Computed properties of Pb3HgSeTe3 (Amm2)

The starting structure is that of PbTe (Fm-3m), with 1/4 of the Pb replaced by Hg and 1/4 of the Te replaced by Se in one ordered arrangement.

We optimised the atoms and lattice with plane-wave PBEsol in VASP, keeping the symmetry. For comparison we relaxed it with the machine-learned potential MACE-MPA-0.

Computing times, on virtual CPUs of a shared server
Method | k-points | One run
PBEsol (VASP) | 6×4×4 | 2.9 min on 1 CPU
MACE-MPA-0 | n/a | under 1 s on 1 CPU
One run is the wall time to compute the 8-atom cell from scratch, at fixed geometry with those k-points, plus any analysis of its bands, orbitals and charges, which differs between methods.

The crystal is orthorhombic (Amm2). Its primitive cell in extended XYZ format, in Å:
8
Lattice="4.5317 0 0 0 6.0601 4.6337 0 -6.0601 4.6337" pbc="T T T"
Se 0 0 4.375
Te 0 0 0.092
Te 2.266 2.771 6.717
Te 2.266 -2.771 6.717
Hg 2.266 0 7.567
Pb 0 -2.9 4.528
Pb 2.266 0 2.546
Pb 0 2.9 4.528

Hg has 4 Te at 2.89 to 2.90 Å.

Formation energy (eV/atom): PBEsol gives −0.299, MACE-MPA-0 gives −0.356
Volume per atom (Å³): PBEsol gives 31.81, MACE-MPA-0 gives 34.90
Bulk modulus (GPa): PBEsol gives 31, MACE-MPA-0 gives 22
Highest TO phonon at Γ (cm⁻¹): PBEsol gives 142, MACE-MPA-0 gives 125

It has no band gap in PBEsol. Local-orbital PBE in the program SIESTA disagrees on the band gap, giving 0.38 eV.

At 0 K, PBEsol finds no imaginary vibration at the zone centre.